Computed properties of WVRe2Se6S2 (Pm)

WVRe2Se6S2 was derived from MoVRe2S8 (Pmm2; itself made from MoS2 by substitution) by replacing Mo by W, then replacing 75% of the S by Se in an ordered pattern.

The geometry is from PBE+D3(BJ) (GPAW, 500 eV cutoff) under symmetry constraints.

Computing times, on virtual CPUs of a shared server
Method | k-points | One run
PBE+D3(BJ) (GPAW) | 10×3×6 | 2 min on 8 CPUs
One run is the wall time to compute the 12-atom cell from scratch, at fixed geometry with those k-points, plus any analysis of its bands, orbitals and charges, which differs between methods.

The density of states is a broadened average over interpolated bands, and can be 20% or more from the value at the Fermi level itself. The formation energy's elemental references include the S8 molecule.

Property | PBE+D3(BJ)
Formation energy (eV/atom) | −0.485
Volume per atom (Å³) | 18.63
Density of states within 0.4 eV of E_F (states/eV per atom) | 0.40

It has no band gap in PBE+D3(BJ), and the states at the Fermi level are mainly Re d and V d. Local-orbital optB88-vdW in the program SIESTA disagrees on the volume per atom, giving 20.08 Å³.

The crystal is monoclinic (Pm). Its primitive cell in extended XYZ format, in Å:
12
Lattice="0 3.1724 0 0.0728 0 12.4227 5.6727 0 0.0345" pbc="T T T"
Se 4.773 1.586 4.4
Se 3.697 0 1.641
Se 4.756 1.586 8.078
Se 0.94 1.586 1.578
Se 2.004 0 7.793
Se 1.031 1.586 10.731
S 3.794 0 10.89
S 2.014 0 4.858
V 1.948 0 12.368
W 4.769 1.586 12.388
Re 4.049 0 6.23
Re 0.771 1.586 6.211